Relaxed structures: Fe5Ga3

The amount of Ru in Fe5Ga3 was varied, by putting it in place of one Fe atom (site 1 of 3) in cells of 32, 16 and 8 atoms. In each cell the atoms and the lattice relaxed.

Fe5Ga3 (Cmmm), spin-polarized, relaxed in HSE06:
{"group": "Cmmm", "cell": {"a": 7.807, "b": 7.883, "c": 3.462}, "sites": [["Fe", "2a", 0, 0, 0], ["Fe", "4e", 0.25, 0.25, 0], ["Fe", "4h", 0.2462, 0, 0.5], ["Ga", "2b", 0, 0.5, 0], ["Ga", "4j", 0, 0.2384, 0.5]]}

Fe5Ga3 (Cmmm), spin-polarized, relaxed in HISS (doubtful: it relaxed to a cell whose proportions differ from the given one's by over 8%):
{"group": "Cmmm", "cell": {"a": 7.893, "b": 7.927, "c": 3.446}, "sites": [["Fe", "2a", 0, 0, 0], ["Fe", "4e", 0.25, 0.25, 0], ["Fe", "4j", 0, 0.2433, 0.5], ["Ga", "2b", 0, 0.5, 0], ["Ga", "4h", 0.2401, 0, 0.5]]}

Ru substituting for Fe (site 1 of 3) in Fe5Ga3 (Cmmm), 5% Ru, spin-polarized, relaxed in r2SCAN:
{"group": "Fmmm", "cell": {"a": 6.999, "b": 15.187, "c": 15.431}, "sites": [["Fe", "4b", 0, 0, 0.5], ["Fe", "8c", 0, 0.25, 0.25], ["Fe", "16k", 0.25, 0.1247, 0.25], ["Fe", "16m", 0, 0.1249, 0.3744], ["Fe", "16m", 0, 0.1268, 0.1266], ["Fe", "16o", 0.2455, 0.1273, 0.5], ["Ga", "8h", 0, 0.2495, 0], ["Ga", "8i", 0, 0, 0.2502], ["Ga", "16j", 0.25, 0.25, 0.1322], ["Ga", "16n", 0.2497, 0, 0.3812], ["Ru", "4a", 0, 0, 0]]}

Ru substituting for Fe (site 1 of 3) in Fe5Ga3 (Cmmm), 5% Ru, spin-polarized, relaxed in PBEsol (doubtful: it relaxed to a cell whose proportions differ from the given one's by over 8%):
{"group": "Fmmm", "cell": {"a": 7.239, "b": 14.332, "c": 14.779}, "sites": [["Fe", "4b", 0, 0, 0.5], ["Fe", "8c", 0, 0.25, 0.25], ["Fe", "16k", 0.25, 0.1208, 0.25], ["Fe", "16m", 0, 0.1257, 0.3747], ["Fe", "16m", 0, 0.1267, 0.1274], ["Fe", "16o", 0.2415, 0.1307, 0.5], ["Ga", "8h", 0, 0.246, 0], ["Ga", "8i", 0, 0, 0.25], ["Ga", "16j", 0.25, 0.25, 0.1346], ["Ga", "16n", 0.2479, 0, 0.3835], ["Ru", "4a", 0, 0, 0]]}

Ru substituting for Fe (site 1 of 3) in Fe5Ga3 (Cmmm), 10% Ru, spin-polarized, relaxed in r2SCAN:
{"group": "Immm", "cell": {"a": 7.264, "b": 7.457, "c": 7.589}, "sites": [["Fe", "2b", 0, 0.5, 0.5], ["Fe", "8l", 0, 0.2586, 0.2492], ["Fe", "8n", 0.2433, 0.2419, 0.5], ["Ga", "2c", 0, 0, 0.5], ["Ga", "2d", 0, 0.5, 0], ["Ga", "8m", 0.2464, 0, 0.2336], ["Ru", "2a", 0, 0, 0]]}

Ru substituting for Fe (site 1 of 3) in Fe5Ga3 (Cmmm), 10% Ru, spin-polarized, relaxed in PBEsol:
{"group": "Immm", "cell": {"a": 7.224, "b": 7.268, "c": 7.39}, "sites": [["Fe", "2d", 0, 0.5, 0], ["Fe", "8m", 0.2435, 0.5, 0.2479], ["Fe", "8n", 0.2388, 0.244, 0.5], ["Ga", "2b", 0, 0.5, 0.5], ["Ga", "2c", 0, 0, 0.5], ["Ga", "8l", 0, 0.2496, 0.2325], ["Ru", "2a", 0, 0, 0]]}

Ru substituting for Fe (site 1 of 3) in Fe5Ga3 (Cmmm), 20% Ru, spin-polarized, relaxed in r2SCAN (doubtful):
8
Lattice="0 0 3.6719 3.7585 -3.7888 0 3.7585 3.7888 0" pbc="T T T"
Fe 1.879 -1.894 0
Ru 0 0 0
Ga 3.758 0 0
Fe 1.879 1.894 0
Ga 3.758 -2.04 1.836
Fe 1.978 0 1.836
Fe 5.539 0 1.836
Ga 3.758 2.04 1.836

Ru substituting for Fe (site 1 of 3) in Fe5Ga3 (Cmmm), 20% Ru, spin-polarized, relaxed in PBEsol:
8
Lattice="0 0 3.6436 3.6699 -3.7126 0 3.6699 3.7126 0" pbc="T T T"
Fe 1.835 -1.856 0
Ru 0 0 0
Ga 3.67 0 0
Fe 1.835 1.856 0
Ga 3.67 -1.981 1.822
Fe 1.943 0 1.822
Fe 5.397 0 1.822
Ga 3.67 1.981 1.822

Ru substituting for Fe (site 1 of 3) in Fe5Ga3 (Cmmm), 20% Ru, spin-polarized, relaxed in HSE06:
8
Lattice="0 0 3.7429 3.8508 -3.7949 0 3.8508 3.7949 0" pbc="T T T"
Fe 1.925 -1.897 0
Ru 0 0 0
Ga 3.851 0 0
Fe 1.925 1.897 0
Ga 3.851 -2.077 1.871
Fe 2.01 0 1.871
Fe 5.692 0 1.871
Ga 3.851 2.077 1.871

Ru substituting for Fe (site 1 of 3) in Fe5Ga3 (Cmmm), 20% Ru, spin-polarized, relaxed in HISS:
8
Lattice="0 0 3.734 3.873 -3.7826 0 3.873 3.7826 0" pbc="T T T"
Fe 1.936 -1.891 0
Ru 0 0 0
Ga 3.873 0 0
Fe 1.936 1.891 0
Ga 3.873 -2.076 1.867
Fe 2.015 0 1.867
Fe 5.731 0 1.867
Ga 3.873 2.076 1.867
